Monoclinic Cs2PbZn2Te4 from first principles

This crystal was built from Cs2PbZn2S4 (C2/m) by replacing S by Te.

Our DFT code relaxed the cell in PBEsol, with our DFT code's soft PAW datasets, plane waves to 420 eV, Gaussian smearing of 0.02 eV. That geometry also served for the hybrid HSE06 (VASP). A copy was also relaxed with the machine-learned potential MACE-MPA-0+D3(BJ).

Computing times, on virtual CPUs of a shared AMD EPYC server
Method | k-points | One run
PBEsol (our DFT code) | 7×4×7 | 1.8 min on 1 CPU
r2SCAN (our DFT code) | 7×4×7 | 92 s on 1 CPU
TASK (VASP) | 7×4×7 | not given
M11 (VASP) | 4×2×4 | not given
HSE06 (VASP) | 4×2×4 | not given
MACE-MPA-0+D3(BJ) | n/a | under 1 s on 1 CPU
One run is the wall time to compute the 9-atom cell from scratch, at fixed geometry with those k-points, plus any analysis of its bands, orbitals and charges, which differs between methods.

Spin-orbit coupling is left out of the properties listed below, though the crystal holds Pb and Te.

Band gap (eV): PBEsol gives 0.73, HSE06 gives 1.39
Formation energy (eV/atom): PBEsol gives −0.661, MACE-MPA-0+D3(BJ) gives −0.661
Volume per atom (Å³): PBEsol gives 35.27, MACE-MPA-0+D3(BJ) gives 36.27
Bulk modulus (GPa): PBEsol gives 22, MACE-MPA-0+D3(BJ) gives 21
Shear modulus (GPa): PBEsol gives 13, MACE-MPA-0+D3(BJ) gives 12

In PBEsol the gap is indirect; the valence edge is mainly Te p. M11 typically makes a semiconductor's gap 4.2 eV too wide. The hybrid M11 in the program VASP disagrees on the band gap, giving 5.93 eV. r2SCAN in our DFT code disagrees on the formation energy, giving −0.838 eV/atom.

At 0 K, PBEsol finds no imaginary vibration at the zone centre.

data_Cs2PbZn2Te4
_symmetry_space_group_name_H-M 'C2/m'
_symmetry_Int_Tables_number 12
_cell_length_a 17.001
_cell_length_b 4.486
_cell_length_c 8.83
_cell_angle_alpha 90
_cell_angle_beta 109.46
_cell_angle_gamma 90
loop_
_atom_site_label
_atom_site_fract_x
_atom_site_fract_y
_atom_site_fract_z
Te1 0.2027 0 0.1587
Te2 0.4765 0 0.2419
Zn1 0.3292 0 0.028
Cs1 0.1313 0 0.5471
Pb1 0 0 0